Monoclinic Mg2CdHgTe4 from first principles

The starting structure is that of CdTe (F-43m), with 1/2 of the Cd replaced by Mg and 1/4 of the Cd replaced by Hg in one ordered arrangement.

Method
PBE: plane-wave DFT (VASP), gave the structure
HSE06@PBE: hybrid DFT (GPAW), at the PBE geometry
PET-OMat-S: machine-learned potential, relaxed for itself

Computing times, on virtual CPUs of a shared server
Method | k-points | One run
PBE (VASP) | 6×6×3 | not given
HSE06@PBE (GPAW) | 3×3×2 | 3.7 min on 2 CPUs
PET-OMat-S | n/a | under 1 s on 1 CPU
One run is the wall time to compute the 8-atom cell from scratch, at fixed geometry with those k-points, plus any analysis of its bands, orbitals and charges, which differs between methods.

Spin-orbit coupling is left out of the properties listed below, though the crystal holds Hg and Te.

Properties
Property | Method and value
Band gap (eV) | PBE gives 0.89, HSE06@PBE gives 1.61
Formation energy (eV/atom) | PBE gives −0.586, PET-OMat-S gives −0.590
Volume per atom (Å³) | PBE gives 35.47, PET-OMat-S gives 35.52
Bulk modulus (GPa) | PBE gives 34, PET-OMat-S gives 35
Harmonic-mean electron mass (m_e) | PBE gives 0.098
Harmonic-mean hole mass (m_e) | PBE gives 0.23
Shear modulus (GPa) | PBE gives 13, PET-OMat-S gives 12
Highest TO phonon at Γ (cm⁻¹) | PBE gives 248, PET-OMat-S gives 247

In PBE the gap is direct; the valence edge is mainly Te p.

Stability
At 0 K, PBE finds no imaginary vibration at the zone centre.

Structure
The crystal is monoclinic (Cm). Its primitive cell in extended XYZ format, in Å:
8
Lattice="7.7096 -2.3309 -0.0067 7.7096 2.3309 -0.0067 -1.4086 0 7.8962" pbc="T T T"
Mg -1.404 0 7.876
Mg 2.807 0 5.918
Cd 11.197 0 1.953
Te 2.778 0 0.447
Te 9.848 0 4.477
Te 14.025 0 2.418
Te 5.574 0 6.461
Hg 7.011 0 3.958

Mg has 4 Te at 2.81 to 2.82 Å; Cd has 4 Te at 2.86 to 2.87 Å; Hg has 4 Te at 2.87 to 2.89 Å.